Relaxed structures: BaGa2B2O7

In BaGa2B2O7, every B atom was replaced by Al, P or In. Each began in the structure of BaGa2B2O7, and the atoms and the lattice relaxed within its symmetry.

BaGa2B2O7 (R32), relaxed in N12 (VASP):
{"group": "R32", "cell": {"a": 5.008, "c": 25.539}, "sites": [["B", "6c", 0, 0, 0.2631], ["Ba", "3a", 0, 0, 0], ["Ga", "6c", 0, 0, 0.4322], ["O", "3b", 0, 0, 0.5], ["O", "18f", 0.0366, 0.4302, 0.9327]]}

BaGa2Al2O7 (R32), unstable to distortion according to a learned potential, relaxed in PBEsol (VASP):
{"group": "R32", "cell": {"a": 5.5, "c": 24.761}, "sites": [["Al", "6c", 0, 0, 0.2609], ["Ba", "3a", 0, 0, 0], ["Ga", "6c", 0, 0, 0.4287], ["O", "3b", 0, 0, 0.5], ["O", "18f", 0.0012, 0.3909, 0.9343]]}

BaGa2Al2O7 (R32), unstable to distortion according to a learned potential, relaxed in r2SCAN (VASP):
{"group": "R32", "cell": {"a": 5.519, "c": 24.844}, "sites": [["Al", "6c", 0, 0, 0.2607], ["Ba", "3a", 0, 0, 0], ["Ga", "6c", 0, 0, 0.4287], ["O", "3b", 0, 0, 0.5], ["O", "18f", 0.0024, 0.3964, 0.9341]]}

BaGa2Al2O7 (R32), unstable to distortion according to a learned potential, relaxed in N12 (VASP):
{"group": "R32", "cell": {"a": 5.486, "c": 24.672}, "sites": [["Al", "6c", 0, 0, 0.2613], ["Ba", "3a", 0, 0, 0], ["Ga", "6c", 0, 0, 0.4286], ["O", "3b", 0, 0, 0.5], ["O", "18f", 0.0027, 0.3978, 0.9341]]}

BaGa2P2O7 (R32), unstable to distortion according to a learned potential, relaxed in PBEsol (VASP) (doubtful: the cell's symmetry or starting geometry may have kept it from a lower structure):
{"group": "R32", "cell": {"a": 4.958, "c": 28.391}, "sites": [["Ba", "3a", 0, 0, 0], ["Ga", "6c", 0, 0, 0.4389], ["O", "3b", 0, 0, 0.5], ["O", "18f", 0.0181, 0.3057, 0.2567], ["P", "6c", 0, 0, 0.2783]]}

BaGa2P2O7 (R32), unstable to distortion according to a learned potential, relaxed in r2SCAN (VASP) (doubtful: the cell's symmetry or starting geometry may have kept it from a lower structure):
{"group": "R32", "cell": {"a": 4.959, "c": 28.697}, "sites": [["Ba", "3a", 0, 0, 0], ["Ga", "6c", 0, 0, 0.4394], ["O", "3b", 0, 0, 0.5], ["O", "18f", 0.0202, 0.3047, 0.256], ["P", "6c", 0, 0, 0.277]]}

BaGa2P2O7 (R32), unstable to distortion according to a learned potential, relaxed in N12 (VASP) (doubtful: the cell's symmetry or starting geometry may have kept it from a lower structure):
{"group": "R32", "cell": {"a": 4.961, "c": 28.372}, "sites": [["Ba", "3a", 0, 0, 0], ["Ga", "6c", 0, 0, 0.4393], ["O", "3b", 0, 0, 0.5], ["O", "18f", 0.0274, 0.3883, 0.9232], ["P", "6c", 0, 0, 0.2777]]}

BaGa2In2O7 (R32), unstable to distortion according to a learned potential, relaxed in PBEsol (VASP):
{"group": "R32", "cell": {"a": 5.774, "c": 24.746}, "sites": [["Ba", "3a", 0, 0, 0], ["Ga", "6c", 0, 0, 0.4283], ["In", "6c", 0, 0, 0.2578], ["O", "3b", 0, 0, 0.5], ["O", "18f", 0.0159, 0.3041, 0.3987]]}

BaGa2In2O7 (R32), unstable to distortion according to a learned potential, relaxed in r2SCAN (VASP):
{"group": "R32", "cell": {"a": 5.801, "c": 24.807}, "sites": [["Ba", "3a", 0, 0, 0], ["Ga", "6c", 0, 0, 0.4283], ["In", "6c", 0, 0, 0.257], ["O", "3b", 0, 0, 0.5], ["O", "18f", 0.0196, 0.3048, 0.3991]]}

BaGa2In2O7 (R32), unstable to distortion according to a learned potential, relaxed in N12 (VASP):
{"group": "R32", "cell": {"a": 5.775, "c": 24.663}, "sites": [["Ba", "3a", 0, 0, 0], ["Ga", "6c", 0, 0, 0.4283], ["In", "6c", 0, 0, 0.2577], ["O", "3b", 0, 0, 0.5], ["O", "18f", 0.0203, 0.3046, 0.399]]}

BaGa2P2O7 (R32), held on the lattice of BaGa2B2O7, relaxed in HSE06 (VASP) (doubtful: a control may not isolate what it is meant to, or may not be quite as described):
{"group": "R32", "cell": {"a": 5.033, "c": 25.716}, "sites": [["Ba", "3a", 0, 0, 0], ["Ga", "6c", 0, 0, 0.433], ["O", "3b", 0, 0, 0.5], ["O", "18f", 0.0275, 0.4245, 0.9335], ["P", "6c", 0, 0, 0.2363]]}

BaGa2P2O7 (R32), held on the lattice of BaGa2B2O7, relaxed in PBEsol (VASP) (doubtful: a control may not isolate what it is meant to, or may not be quite as described):
{"group": "R32", "cell": {"a": 5.027, "c": 25.586}, "sites": [["Ba", "3a", 0, 0, 0], ["Ga", "6c", 0, 0, 0.4325], ["O", "3b", 0, 0, 0.5], ["O", "18f", 0.0275, 0.4192, 0.934], ["P", "6c", 0, 0, 0.2356]]}

BaGa2P2O7 (R32), held on the lattice of BaGa2B2O7, relaxed in r2SCAN (VASP) (doubtful: a control may not isolate what it is meant to, or may not be quite as described):
{"group": "R32", "cell": {"a": 5.045, "c": 25.669}, "sites": [["Ba", "3a", 0, 0, 0], ["Ga", "6c", 0, 0, 0.4327], ["O", "3b", 0, 0, 0.5], ["O", "18f", 0.0276, 0.4255, 0.934], ["P", "6c", 0, 0, 0.2364]]}

BaGa2P2O7 (R32), held on the lattice of BaGa2B2O7, relaxed in N12 (VASP) (doubtful: a control may not isolate what it is meant to, or may not be quite as described):
{"group": "R32", "cell": {"a": 5.009, "c": 25.534}, "sites": [["Ba", "3a", 0, 0, 0], ["Ga", "6c", 0, 0, 0.4328], ["O", "3b", 0, 0, 0.5], ["O", "18f", 0.0277, 0.4234, 0.9335], ["P", "6c", 0, 0, 0.236]]}
